Computed properties of Pb2SnTiS6 (Pm)

This crystal was modelled from Ba2ZrTiO6 (Pm; itself made from BaTiO3 by substitution) by replacing Zr by Sn, then replacing Ba by Pb, then replacing O by S, then relaxing it anew from a structure of space group Pm.

Structure relaxed by rVV10 in our DFT code.

Computing times, on virtual CPUs of a shared Intel Xeon (Granite Rapids) server
Method | k-points | One run
rVV10 (our DFT code) | 6×6×3 | 3.1 min on 1 CPU
r2SCAN (our DFT code) | 6×6×3 | 2.1 min on 1 CPU
HSE03 (our DFT code) | 4×4×2 | 7.3 min on 2 CPUs
One run is the wall time to compute the 10-atom cell from scratch, at fixed geometry with those k-points, plus any analysis of its bands, orbitals and charges, which differs between methods.

An atom moved by 0.9 Å as the cell relaxed, so its bonds may not be those that it was built with. The cell's proportions changed by 24% as it relaxed. The density of states is a broadened average over interpolated bands, and can be 20% or more from the value at the Fermi level itself. The formation energy's elemental references include the S8 molecule. The geometry comes from the rVV10 functional, which tends to make lattice constants too large, by up to about 3%.

Formation energy (eV/atom): rVV10 gives −0.734
Volume per atom (Å³): rVV10 gives 26.12
Density of states at E_F (states/eV per atom): rVV10 gives 0.11

It has no band gap in rVV10, and the states at the Fermi level are mainly S p. Local-orbital LDA in the program SIESTA disagrees on the volume per atom, giving 24.02 Å³.

Monoclinic, Pm (No. 6), with a = 4.739 Å, b = 4.694 Å, c = 11.747 Å, β = 91.2°
S 1b (0.001, 1/2, 0.7739), 1b (0.498, 1/2, 0.5317), 1a (0.498, 0, 0.7773), 1b (0.988, 1/2, 0.3048), 1b (0.471, 1/2, 0.0137), 1a (0.488, 0, 0.3075)
Ti 1b (0.503, 1/2, 0.7163)
Sn 1b (0.484, 1/2, 0.2151)
Pb 1a (0.032, 0, 0.9267), 1a (0.996, 0, 0.4531)